Relaxed structures: Ta2RuCo3Ni2

In Ta2RuCo3Ni2, every Ru atom was replaced by Cu, Ag or Ir. Each began in the structure of Ta2RuCo3Ni2, and the atoms and the lattice relaxed within its symmetry.

Ta2RuCo3Ni2 (Cmmm), spin-polarized, relaxed in HSE06:
{"group": "Cmmm", "cell": {"a": 7.374, "b": 7.77, "c": 3.601}, "sites": [["Co", "2d", 0, 0, 0.5], ["Co", "4g", 0.2373, 0, 0], ["Ni", "4f", 0.25, 0.25, 0.5], ["Ru", "2c", 0, 0.5, 0.5], ["Ta", "4i", 0, 0.2568, 0]]}

Ta2CuCo3Ni2 (Cmmm), relaxed in PBEsol:
{"group": "Cmmm", "cell": {"a": 7.086, "b": 7.171, "c": 3.737}, "sites": [["Co", "2d", 0, 0, 0.5], ["Co", "4g", 0.2421, 0.5, 0], ["Cu", "2c", 0, 0.5, 0.5], ["Ni", "4f", 0.25, 0.25, 0.5], ["Ta", "4i", 0, 0.2355, 0]]}

Ta2CuCo3Ni2 (Cmmm), relaxed in HSE06:
{"group": "Cmmm", "cell": {"a": 7.047, "b": 7.196, "c": 3.753}, "sites": [["Co", "2d", 0, 0, 0.5], ["Co", "4g", 0.24, 0.5, 0], ["Cu", "2c", 0, 0.5, 0.5], ["Ni", "4f", 0.25, 0.25, 0.5], ["Ta", "4i", 0, 0.2313, 0]]}

Ta2CuCo3Ni2 (Cmmm), relaxed in HSE12s:
{"group": "Cmmm", "cell": {"a": 6.997, "b": 7.19, "c": 3.748}, "sites": [["Co", "2d", 0, 0, 0.5], ["Co", "4g", 0.2386, 0.5, 0], ["Cu", "2c", 0, 0.5, 0.5], ["Ni", "4f", 0.25, 0.25, 0.5], ["Ta", "4i", 0, 0.2293, 0]]}

Ta2AgCo3Ni2 (Cmmm), relaxed in PBEsol:
{"group": "Cmmm", "cell": {"a": 7.168, "b": 7.357, "c": 3.794}, "sites": [["Ag", "2c", 0, 0.5, 0.5], ["Co", "2d", 0, 0, 0.5], ["Co", "4g", 0.2492, 0.5, 0], ["Ni", "4f", 0.25, 0.25, 0.5], ["Ta", "4i", 0, 0.2239, 0]]}

Ta2AgCo3Ni2 (Cmmm), relaxed in HSE06:
{"group": "Cmmm", "cell": {"a": 7.164, "b": 7.379, "c": 3.803}, "sites": [["Ag", "2c", 0, 0.5, 0.5], ["Co", "2d", 0, 0, 0.5], ["Co", "4g", 0.2495, 0, 0], ["Ni", "4f", 0.25, 0.25, 0.5], ["Ta", "4i", 0, 0.2195, 0]]}

Ta2AgCo3Ni2 (Cmmm), relaxed in HSE12s:
{"group": "Cmmm", "cell": {"a": 7.127, "b": 7.364, "c": 3.797}, "sites": [["Ag", "2c", 0, 0.5, 0.5], ["Co", "2d", 0, 0, 0.5], ["Co", "4g", 0.2497, 0, 0], ["Ni", "4f", 0.25, 0.25, 0.5], ["Ta", "4i", 0, 0.218, 0]]}

Ta2IrCo3Ni2 (Cmmm), spin-polarized, relaxed in PBEsol:
{"group": "Cmmm", "cell": {"a": 7.202, "b": 7.364, "c": 3.701}, "sites": [["Co", "2d", 0, 0, 0.5], ["Co", "4i", 0, 0.2476, 0], ["Ir", "2c", 0, 0.5, 0.5], ["Ni", "4f", 0.25, 0.25, 0.5], ["Ta", "4g", 0.2383, 0, 0]]}

Ta2IrCo3Ni2 (Cmmm), spin-polarized, relaxed in HSE06:
{"group": "Cmmm", "cell": {"a": 7.324, "b": 7.426, "c": 3.721}, "sites": [["Co", "2d", 0, 0, 0.5], ["Co", "4i", 0, 0.2467, 0], ["Ir", "2c", 0, 0.5, 0.5], ["Ni", "4f", 0.25, 0.25, 0.5], ["Ta", "4g", 0.2427, 0, 0]]}
